Relaxed structures: Si4C3Ge

One point defect at a time was put into Si4C3Ge: Ge-on-Si antisite (next to 2 C); Ge vacancy; Cu interstitial. The perfect cell has 32 atoms. Its lattice was held, and the atoms relaxed.

Si4C3Ge (Pmm2), relaxed in r2SCAN (VASP):
{"group": "Pmm2", "cell": {"a": 3.12, "b": 6.75, "c": 4.673}, "sites": [["C", "1a", 0, 0, 0.9929], ["C", "2h", 0.5, 0.2227, 0.4945], ["Ge", "1b", 0, 0.5, 0.9847], ["Si", "1c", 0.5, 0, 0.2304], ["Si", "1d", 0.5, 0.5, 0.3515], ["Si", "2g", 0, 0.2107, 0.7258]]}

Si4C3Ge (Pmm2), relaxed in PBEsol (Quantum ESPRESSO):
{"group": "Pmm2", "cell": {"a": 3.1, "b": 6.767, "c": 4.666}, "sites": [["C", "1a", 0, 0, 0.9924], ["C", "2h", 0.5, 0.2214, 0.4921], ["Ge", "1b", 0, 0.5, 0.982], ["Si", "1c", 0.5, 0, 0.2295], ["Si", "1d", 0.5, 0.5, 0.3627], ["Si", "2g", 0, 0.209, 0.7247]]}

A neutral Ge-on-Si antisite (next to 2 C) in Si4C3Ge (Pmm2), 32-atom cell, relaxed in r2SCAN (VASP):
32
Lattice="-6.2409 0 -4.6731 6.2409 0 -4.6731 0 -6.7501 -4.6731" pbc="T T T"
Si 0.007 -5.364 -12.677
C 1.576 -5.349 -11.636
C -1.581 -5.233 -11.641
Si -4.671 -6.692 -10.422
Si 4.677 -6.741 -10.43
C -3.113 -6.736 -9.315
Ge -0.116 -3.375 -9.305
Si -0.011 -5.346 -8.128
Si 3.133 -5.307 -8.1
Si -0.011 -1.405 -8.128
Si -3.121 -5.331 -8.049
C -1.539 -5.265 -7.002
C 1.552 -5.226 -7.039
C -1.539 -1.485 -7.002
C 1.552 -1.525 -7.039
Si 1.197 -3.375 -6.552
Si -1.222 -3.375 -6.389
Si 4.517 -3.375 -6.257
Ge -4.638 -3.375 -6.213
Si -1.564 -0.009 -5.757
Si 1.569 -0.059 -5.749
C -0.004 -6.705 -4.658
Ge -2.851 -3.375 -4.676
C -0.004 -0.045 -4.658
Ge 2.843 -3.375 -4.613
C 3.128 -0.014 -4.642
Ge 0.223 -3.375 -4.405
Si -3.108 -1.443 -3.427
Si 3.12 -1.419 -3.376
Si 0.007 -1.387 -3.331
C -1.581 -1.517 -2.295
C 1.576 -1.401 -2.29

A neutral Ge-on-Si antisite (next to 2 C) in Si4C3Ge (Pmm2), 32-atom cell, relaxed in PBEsol (Quantum ESPRESSO):
32
Lattice="-6.2 0 -4.6656 6.2 0 -4.6656 0 -6.767 -4.6656" pbc="T T T"
Si 0 -5.388 -12.655
C 1.565 -5.352 -11.618
C -1.568 -5.274 -11.608
Si -4.642 -6.715 -10.407
Si 4.645 -6.748 -10.411
C -3.096 -6.759 -9.299
Ge -0.103 -3.384 -9.282
Si -0.006 -5.366 -8.11
Si 3.113 -5.337 -8.071
Si -0.006 -1.401 -8.11
Si -3.104 -5.345 -8.049
C -1.534 -5.27 -6.989
C 1.54 -5.245 -7.013
C -1.534 -1.497 -6.989
C 1.54 -1.522 -7.013
Si 1.272 -3.384 -6.497
Si -1.254 -3.384 -6.442
Si 4.511 -3.384 -6.304
Ge -4.581 -3.384 -6.232
Si 1.558 -0.053 -5.742
Si -1.555 -0.019 -5.745
C -0.003 -6.724 -4.651
C -0.003 -0.043 -4.651
Ge -2.814 -3.384 -4.624
Ge 2.855 -3.384 -4.618
C 3.104 -0.008 -4.634
Ge 0.096 -3.384 -4.417
Si -3.088 -1.43 -3.405
Si 3.096 -1.422 -3.384
Si 0 -1.379 -3.324
C -1.568 -1.494 -2.276
C 1.565 -1.415 -2.287

A neutral Ge vacancy in Si4C3Ge (Pmm2), 32-atom cell, relaxed in r2SCAN (VASP):
{"group": "Fmm2", "cell": {"a": 12.482, "b": 13.5, "c": 9.346}, "sites": [["C", "8b", 0.25, 0.25, 0.2537], ["C", "8c", 0, 0.237, 0.2525], ["C", "16e", 0.124, 0.1375, 0.9969], ["C", "16e", 0.126, 0.1358, 0.5063], ["Ge", "4a", 0, 0, 0.7545], ["Ge", "8d", 0.2246, 0, 0.2507], ["Si", "8c", 0, 0.1272, 0.3931], ["Si", "8c", 0, 0.151, 0.8811], ["Si", "8d", 0.0949, 0, 0.0773], ["Si", "8d", 0.1351, 0, 0.5908], ["Si", "16e", 0.1252, 0.247, 0.1332], ["Si", "16e", 0.2486, 0.142, 0.3854]]}

A neutral Ge vacancy in Si4C3Ge (Pmm2), 32-atom cell, relaxed in PBEsol (Quantum ESPRESSO):
{"group": "Fmm2", "cell": {"a": 12.4, "b": 13.534, "c": 9.331}, "sites": [["C", "8b", 0.25, 0.25, 0.2538], ["C", "8c", 0, 0.2362, 0.2529], ["C", "16e", 0.1242, 0.1377, 0.9976], ["C", "16e", 0.1258, 0.1362, 0.5072], ["Ge", "4a", 0, 0, 0.7565], ["Ge", "8d", 0.2233, 0, 0.252], ["Si", "8c", 0, 0.127, 0.3925], ["Si", "8c", 0, 0.1522, 0.8812], ["Si", "8d", 0.0952, 0, 0.074], ["Si", "8d", 0.1354, 0, 0.5885], ["Si", "16e", 0.1252, 0.2469, 0.1332], ["Si", "16e", 0.2485, 0.1426, 0.3856]]}

A neutral Cu interstitial in Si4C3Ge (Pmm2), 32-atom cell, relaxed in r2SCAN (VASP):
33
Lattice="-6.2409 0 -4.6731 6.2409 0 -4.6731 0 -6.7501 -4.6731" pbc="T T T"
Si -0.062 -5.428 -12.684
C -1.632 -5.305 -11.659
C 1.508 -5.614 -11.625
C -3.136 -6.72 -9.315
Ge -0.402 -3.486 -9.342
C -0.044 -0.024 -9.299
Ge -3.531 -3.398 -8.82
Si 3.085 -5.361 -8.108
Si -0.042 -5.335 -8.063
Si -3.131 -5.463 -7.958
Si -0.049 -1.517 -8.045
C 1.532 -5.085 -7.018
C 1.532 -1.63 -6.973
C -1.557 -5.294 -6.922
C -1.574 -1.527 -6.924
Si -4.733 -3.829 -6.525
Si 1.943 -3.368 -6.406
Si 4.324 -3.401 -6.394
Si -1.377 -3.409 -6.247
Si 1.528 -6.511 -5.748
Si 1.516 -0.196 -5.69
Si 4.641 -0.055 -5.727
Si -1.584 -0.007 -5.723
Cu -4.92 -2.095 -5.284
Ge -3.07 -3.462 -4.713
C 3.095 -0.075 -4.629
C -0.044 -0.042 -4.614
Ge 0.186 -3.4 -4.461
Si -3.17 -1.466 -3.449
Si -0.022 -1.393 -3.305
Si 3.067 -1.35 -3.252
C -1.627 -1.517 -2.322
C 1.508 -1.112 -2.301

A neutral Cu interstitial in Si4C3Ge (Pmm2), 32-atom cell, relaxed in PBEsol (Quantum ESPRESSO):
33
Lattice="-6.2 0 -4.6656 6.2 0 -4.6656 0 -6.767 -4.6656" pbc="T T T"
Si -0.057 -5.442 -12.671
C 1.499 -5.611 -11.601
C -1.617 -5.312 -11.637
Si -1.574 -6.762 -10.374
C -3.119 -6.736 -9.298
Ge -0.461 -3.494 -9.276
C -0.039 -0.035 -9.28
Ge -3.399 -3.407 -8.835
Si 3.063 -5.378 -8.096
Si -0.043 -5.367 -8.04
Si -0.053 -1.505 -8.012
Si -3.104 -5.49 -7.935
C 1.522 -5.11 -6.999
C 1.523 -1.622 -6.95
C -1.548 -5.331 -6.892
C -1.567 -1.505 -6.891
Si -4.689 -3.794 -6.587
Si 1.895 -3.377 -6.389
Si 4.317 -3.412 -6.434
Si -1.376 -3.417 -6.296
Si 1.518 -6.533 -5.728
Si 1.507 -0.189 -5.677
Si 4.612 -0.069 -5.711
Cu -4.931 -2.121 -5.261
Ge -3.043 -3.465 -4.701
C 3.073 -0.076 -4.616
C -0.042 -0.041 -4.602
Ge 0.185 -3.412 -4.482
Si -3.155 -1.463 -3.446
Si -0.024 -1.404 -3.309
Si 3.053 -1.345 -3.238
C -1.619 -1.525 -2.315
C 1.495 -1.139 -2.283
